Relaxed structures from a DFT study of Si on O's site in La2O3 (P-3m1)

They can include metastable forms and reference structures, such as a clean host or a free molecule. Learned potentials proposed many of the starting structures, and made any amorphous part.

A periodic cell (La24O35Si, charge -2), relaxed in DD-RSH-CAM:
60
Lattice="7.8705 0 -6.1266 -3.9353 6.8161 -6.1266 3.9353 6.8161 6.1266" pbc="T T T"
O 1.936 5.48 -8.38
O 6.036 5.616 -8.251
Si 3.938 9.091 -7.881
La 1.647 7.661 -7.723
La 6.318 7.819 -7.728
La 3.996 4.576 -7.642
O -0.016 6.581 -6.202
O 5.855 3.38 -6.122
O -3.885 6.79 -6.121
O 3.863 6.294 -5.945
O 6.395 10.426 -5.95
La 3.934 9.086 -4.782
La 3.865 2.199 -4.599
La 7.871 2.27 -4.555
La 1.992 5.623 -4.619
La 5.759 5.63 -4.626
La -1.874 5.653 -4.598
La 7.906 9.136 -4.62
La 0.027 9.236 -4.626
La 6.016 12.397 -4.625
O 1.994 7.95 -4.122
O 5.889 7.975 -4.121
O 3.921 11.336 -4.123
O 5.797 1.035 -4.033
O 7.838 4.688 -4.034
O -1.828 7.906 -4.031
O 3.895 4.397 -3.884
O 0.038 4.495 -3.882
O 8.014 11.399 -3.881
O 5.741 5.807 -2.254
O 3.934 9.088 -2.282
O 0.192 9.163 -2.255
O 1.994 5.691 -2.195
O 7.846 9.105 -2.195
O 1.965 12.464 -2.199
O 3.814 2.185 -2.128
O 0 2.273 -2.105
O 9.827 5.828 -2.128
La 7.78 4.971 -1.603
La 2.068 7.93 -1.578
La 5.869 8.05 -1.578
La 3.866 11.282 -1.579
La 1.876 1.062 -1.476
La 0.107 4.5 -1.474
La 3.931 4.472 -1.517
La 9.822 8.068 -1.475
La -0.057 11.399 -1.515
O 0.212 6.926 -0.069
O 7.673 6.946 -0.07
O 1.966 3.459 0.004
O 3.879 6.937 0.01
O 5.824 10.115 0.009
O 2.101 10.212 0.009
O 5.483 3.727 0.179
La 5.842 5.684 1.504
La 1.943 5.776 1.528
La 3.935 9.088 1.523
O 3.828 4.649 2.243
O 5.84 7.941 2.244
O 1.991 8.01 2.245

A periodic cell (La24O35Si, charge -1, atomic moments summing to 0.5 μB), relaxed in r2SCAN:
60
Lattice="7.8705 0 -6.1266 -3.9353 6.8161 -6.1266 3.9353 6.8161 6.1266" pbc="T T T"
O 1.915 5.536 -8.345
O 6.013 5.632 -8.25
Si 3.964 9.077 -7.917
La 3.973 4.584 -7.624
La 1.645 7.698 -7.648
La 6.256 7.814 -7.611
O -0.047 6.66 -6.184
O 5.895 3.379 -6.131
O -3.903 6.828 -6.122
O 3.894 6.397 -5.963
O 6.302 10.418 -5.976
La 3.921 9.089 -4.772
La 3.889 2.217 -4.615
La 7.879 2.27 -4.643
La 2.002 5.616 -4.62
La 5.802 5.646 -4.628
La -1.902 5.679 -4.598
La 0.008 9.171 -4.627
La 7.903 9.162 -4.621
La 5.985 12.443 -4.628
O 1.98 7.935 -4.089
O 5.904 7.98 -4.107
O 3.916 11.349 -4.099
O 5.83 1.088 -3.983
O 7.844 4.644 -4.001
O -1.881 7.929 -3.987
O 3.928 4.425 -3.888
O 0.026 4.509 -3.914
O 7.974 11.415 -3.882
O 3.934 9.086 -2.274
O 0.002 2.27 -2.151
O 1.998 5.679 -2.192
O 5.789 5.792 -2.217
O 9.854 5.807 -2.157
O 0.143 9.116 -2.22
O 7.853 9.118 -2.191
O 1.956 12.466 -2.208
O 3.824 2.213 -2.135
La 2.054 7.924 -1.563
La 5.879 8.049 -1.568
La 3.86 11.289 -1.559
La 1.883 1.074 -1.495
La 0.084 4.504 -1.485
La 3.939 4.495 -1.498
La 7.831 4.967 -1.545
La 9.833 8.06 -1.491
La -0.038 11.373 -1.51
O 0.148 6.861 -0.092
O 7.776 6.931 -0.065
O 1.943 3.426 0.01
O 3.892 6.885 0
O 5.851 10.148 0.002
O 2.051 10.223 -0.007
O 5.613 3.6 0.105
La 1.951 5.742 1.506
La 5.844 5.67 1.489
La 3.935 9.086 1.5
O 3.856 4.597 2.203
O 5.859 7.928 2.199
O 1.976 7.997 2.201
